Relaxed structures: In4TeSe2S

One point defect at a time was put into In4TeSe2S: Se vacancy (site 1 of 2); Te-on-Se antisite (site 1 of 2); S-on-Te antisite. The perfect cell has 32 atoms. Its lattice was held, and the atoms relaxed.

In4TeSe2S (P3m1), relaxed in PBE+D3(BJ) (VASP):
{"group": "P3m1", "cell": {"a": 4.07, "c": 16.776}, "sites": [["In", "1b", "1/3", "2/3", 0.6602], ["In", "1b", "1/3", "2/3", 0.8269], ["In", "1c", "2/3", "1/3", 0.1799], ["In", "1c", "2/3", "1/3", 0.3462], ["S", "1b", "1/3", "2/3", 0.4102], ["Se", "1c", "2/3", "1/3", 0.5852], ["Se", "1c", "2/3", "1/3", 0.903], ["Te", "1b", "1/3", "2/3", 0.0885]]}

A neutral Se vacancy (site 1 of 2) in In4TeSe2S (P3m1), 32-atom cell, relaxed in PBE+D3(BJ) (VASP):
{"group": "P3m1", "cell": {"a": 8.14, "c": 16.776}, "sites": [["In", "1a", 0, 0, 0.6542], ["In", "1a", 0, 0, 0.8207], ["In", "1b", "1/3", "2/3", 0.1691], ["In", "1b", "1/3", "2/3", 0.3355], ["In", "3d", 0, 0.5, 0.8232], ["In", "3d", 0.2976, 0.1488, 0.1677], ["In", "3d", 0.3262, 0.1631, 0.3376], ["In", "3d", 0.5003, 0.0005, 0.6563], ["S", "1b", "1/3", "2/3", 0.5924], ["S", "3d", 0.3348, 0.1674, 0.5914], ["Se", "1a", 0, 0, 0.4188], ["Se", "3d", 0.5001, 0.0002, 0.4107], ["Se", "3d", 0.5021, 0.0043, 0.098], ["Te", "1b", "1/3", "2/3", 0.9143], ["Te", "3d", 0.3309, 0.1655, 0.9144]]}

A neutral Te-on-Se antisite (site 1 of 2) in In4TeSe2S (P3m1), 32-atom cell, relaxed in PBE+D3(BJ) (VASP):
{"group": "P3m1", "cell": {"a": 8.14, "c": 16.776}, "sites": [["In", "1a", 0, 0, 0.6535], ["In", "1a", 0, 0, 0.8197], ["In", "1b", "1/3", "2/3", 0.1742], ["In", "1b", "1/3", "2/3", 0.3409], ["In", "3d", 0.0009, 0.5004, 0.6522], ["In", "3d", 0.0022, 0.5011, 0.8183], ["In", "3d", 0.3356, 0.1678, 0.3422], ["In", "3d", 0.3402, 0.1701, 0.1761], ["S", "1b", "1/3", "2/3", 0.588], ["S", "3d", 0.3329, 0.1664, 0.5892], ["Se", "1a", 0, 0, 0.4154], ["Se", "3d", 0.0014, 0.5007, 0.4172], ["Se", "3d", 0.5002, 0.0005, 0.0985], ["Te", "1a", 0, 0, 0.0873], ["Te", "1b", "1/3", "2/3", 0.9113], ["Te", "3d", 0.3357, 0.1679, 0.9095]]}

A neutral S-on-Te antisite in In4TeSe2S (P3m1), 32-atom cell, relaxed in PBE+D3(BJ) (VASP):
{"group": "P3m1", "cell": {"a": 8.14, "c": 16.776}, "sites": [["In", "1a", 0, 0, 0.1724], ["In", "1a", 0, 0, 0.3393], ["In", "1c", "2/3", "1/3", 0.654], ["In", "1c", "2/3", "1/3", 0.8202], ["In", "3d", 0.0007, 0.5004, 0.3394], ["In", "3d", 0.001, 0.5005, 0.1726], ["In", "3d", 0.1621, 0.3242, 0.8233], ["In", "3d", 0.1658, 0.3316, 0.6562], ["S", "1a", 0, 0, 0.5905], ["S", "1a", 0, 0, 0.89], ["S", "3d", 0.0015, 0.5008, 0.5919], ["Se", "1c", "2/3", "1/3", 0.0975], ["Se", "1c", "2/3", "1/3", 0.4142], ["Se", "3d", 0.1664, 0.3327, 0.0962], ["Se", "3d", 0.1666, 0.3331, 0.4148], ["Te", "3d", 0.5008, 0.0015, 0.9129]]}
